Relaxed structures: RuCu3Al4

In RuCu3Al4, every Cu atom was replaced by Ti, Ni or Pt. Each began in the structure of RuCu3Al4, and the atoms and the lattice relaxed within its symmetry.

RuCu3Al4 (P4/mmm), relaxed in PBEsol (our DFT code):
{"group": "P4/mmm", "cell": {"a": 4.175, "c": 5.932}, "sites": [["Al", "4i", 0, 0.5, 0.2489], ["Cu", "1b", 0, 0, 0.5], ["Cu", "1c", 0.5, 0.5, 0], ["Cu", "1d", 0.5, 0.5, 0.5], ["Ru", "1a", 0, 0, 0]]}

RuCu3Al4 (P4/mmm), relaxed in TM (VASP):
{"group": "P4/mmm", "cell": {"a": 4.168, "c": 5.932}, "sites": [["Al", "4i", 0, 0.5, 0.2497], ["Cu", "1b", 0, 0, 0.5], ["Cu", "1c", 0.5, 0.5, 0], ["Cu", "1d", 0.5, 0.5, 0.5], ["Ru", "1a", 0, 0, 0]]}

RuCu3Al4 (P4/mmm), relaxed in HSE12s (our DFT code):
{"group": "P4/mmm", "cell": {"a": 4.191, "c": 5.993}, "sites": [["Al", "4i", 0, 0.5, 0.2444], ["Cu", "1b", 0, 0, 0.5], ["Cu", "1c", 0.5, 0.5, 0], ["Cu", "1d", 0.5, 0.5, 0.5], ["Ru", "1a", 0, 0, 0]]}

RuCu3Al4 (P4/mmm), relaxed in HSE06 (our DFT code):
{"group": "P4/mmm", "cell": {"a": 4.192, "c": 5.991}, "sites": [["Al", "4i", 0, 0.5, 0.2457], ["Cu", "1b", 0, 0, 0.5], ["Cu", "1c", 0.5, 0.5, 0], ["Cu", "1d", 0.5, 0.5, 0.5], ["Ru", "1a", 0, 0, 0]]}

RuTi3Al4 (P4/mmm), relaxed in PBEsol (our DFT code):
{"group": "P4/mmm", "cell": {"a": 3.937, "c": 7.812}, "sites": [["Al", "4i", 0, 0.5, 0.2405], ["Ru", "1a", 0, 0, 0], ["Ti", "1b", 0, 0, 0.5], ["Ti", "1c", 0.5, 0.5, 0], ["Ti", "1d", 0.5, 0.5, 0.5]]}

RuTi3Al4 (P4/mmm), relaxed in TM (VASP):
{"group": "P4/mmm", "cell": {"a": 3.95, "c": 7.819}, "sites": [["Al", "4i", 0, 0.5, 0.2407], ["Ru", "1a", 0, 0, 0], ["Ti", "1b", 0, 0, 0.5], ["Ti", "1c", 0.5, 0.5, 0], ["Ti", "1d", 0.5, 0.5, 0.5]]}

RuTi3Al4 (P4/mmm), relaxed in HSE06 (our DFT code):
{"group": "P4/mmm", "cell": {"a": 3.969, "c": 7.778}, "sites": [["Al", "4i", 0, 0.5, 0.2391], ["Ru", "1a", 0, 0, 0], ["Ti", "1b", 0, 0, 0.5], ["Ti", "1c", 0.5, 0.5, 0], ["Ti", "1d", 0.5, 0.5, 0.5]]}

RuNi3Al4 (P4/mmm), relaxed in r2SCAN (our DFT code):
{"group": "P4/mmm", "cell": {"a": 4.109, "c": 5.751}, "sites": [["Al", "4i", 0, 0.5, 0.2563], ["Ni", "1b", 0, 0, 0.5], ["Ni", "1c", 0.5, 0.5, 0], ["Ni", "1d", 0.5, 0.5, 0.5], ["Ru", "1a", 0, 0, 0]]}

RuNi3Al4 (P4/mmm), relaxed in PBEsol (our DFT code):
{"group": "P4/mmm", "cell": {"a": 4.104, "c": 5.751}, "sites": [["Al", "4i", 0, 0.5, 0.256], ["Ni", "1b", 0, 0, 0.5], ["Ni", "1c", 0.5, 0.5, 0], ["Ni", "1d", 0.5, 0.5, 0.5], ["Ru", "1a", 0, 0, 0]]}

RuNi3Al4 (P4/mmm), relaxed in TM (VASP):
{"group": "P4/mmm", "cell": {"a": 4.104, "c": 5.739}, "sites": [["Al", "4i", 0, 0.5, 0.2566], ["Ni", "1b", 0, 0, 0.5], ["Ni", "1c", 0.5, 0.5, 0], ["Ni", "1d", 0.5, 0.5, 0.5], ["Ru", "1a", 0, 0, 0]]}

RuNi3Al4 (P4/mmm), relaxed in HSE06 (our DFT code):
{"group": "P4/mmm", "cell": {"a": 4.119, "c": 5.705}, "sites": [["Al", "4i", 0, 0.5, 0.2558], ["Ni", "1b", 0, 0, 0.5], ["Ni", "1c", 0.5, 0.5, 0], ["Ni", "1d", 0.5, 0.5, 0.5], ["Ru", "1a", 0, 0, 0]]}

RuPt3Al4 (P4/mmm), relaxed in PBEsol (our DFT code):
{"group": "P4/mmm", "cell": {"a": 4.085, "c": 6.683}, "sites": [["Al", "4i", 0, 0.5, 0.2412], ["Pt", "1b", 0, 0, 0.5], ["Pt", "1c", 0.5, 0.5, 0], ["Pt", "1d", 0.5, 0.5, 0.5], ["Ru", "1a", 0, 0, 0]]}

RuPt3Al4 (P4/mmm), relaxed in TM (VASP):
{"group": "P4/mmm", "cell": {"a": 4.084, "c": 6.665}, "sites": [["Al", "4i", 0, 0.5, 0.2417], ["Pt", "1b", 0, 0, 0.5], ["Pt", "1c", 0.5, 0.5, 0], ["Pt", "1d", 0.5, 0.5, 0.5], ["Ru", "1a", 0, 0, 0]]}

RuPt3Al4 (P4/mmm), relaxed in HSE12s (our DFT code):
{"group": "P4/mmm", "cell": {"a": 4.079, "c": 6.667}, "sites": [["Al", "4i", 0, 0.5, 0.2393], ["Pt", "1b", 0, 0, 0.5], ["Pt", "1c", 0.5, 0.5, 0], ["Pt", "1d", 0.5, 0.5, 0.5], ["Ru", "1a", 0, 0, 0]]}

RuPt3Al4 (P4/mmm), relaxed in HSE06 (our DFT code):
{"group": "P4/mmm", "cell": {"a": 4.084, "c": 6.692}, "sites": [["Al", "4i", 0, 0.5, 0.2394], ["Pt", "1b", 0, 0, 0.5], ["Pt", "1c", 0.5, 0.5, 0], ["Pt", "1d", 0.5, 0.5, 0.5], ["Ru", "1a", 0, 0, 0]]}

RuTi3Al4 (P4/mmm), held on the lattice of RuCu3Al4, relaxed in r2SCAN (our DFT code):
{"group": "P4/mmm", "cell": {"a": 4.178, "c": 5.946}, "sites": [["Al", "4i", 0, 0.5, 0.2385], ["Ru", "1a", 0, 0, 0], ["Ti", "1b", 0, 0, 0.5], ["Ti", "1c", 0.5, 0.5, 0], ["Ti", "1d", 0.5, 0.5, 0.5]]}

RuTi3Al4 (P4/mmm), held on the lattice of RuCu3Al4, relaxed in PBEsol (our DFT code):
{"group": "P4/mmm", "cell": {"a": 4.175, "c": 5.933}, "sites": [["Al", "4i", 0, 0.5, 0.2387], ["Ru", "1a", 0, 0, 0], ["Ti", "1b", 0, 0, 0.5], ["Ti", "1c", 0.5, 0.5, 0], ["Ti", "1d", 0.5, 0.5, 0.5]]}

RuTi3Al4 (P4/mmm), held on the lattice of RuCu3Al4, relaxed in TM (VASP):
{"group": "P4/mmm", "cell": {"a": 4.168, "c": 5.932}, "sites": [["Al", "4i", 0, 0.5, 0.2389], ["Ru", "1a", 0, 0, 0], ["Ti", "1b", 0, 0, 0.5], ["Ti", "1c", 0.5, 0.5, 0], ["Ti", "1d", 0.5, 0.5, 0.5]]}

RuTi3Al4 (P4/mmm), held on the lattice of RuCu3Al4, relaxed in HSE06 (our DFT code):
{"group": "P4/mmm", "cell": {"a": 4.193, "c": 5.988}, "sites": [["Al", "4i", 0, 0.5, 0.2389], ["Ru", "1a", 0, 0, 0], ["Ti", "1b", 0, 0, 0.5], ["Ti", "1c", 0.5, 0.5, 0], ["Ti", "1d", 0.5, 0.5, 0.5]]}
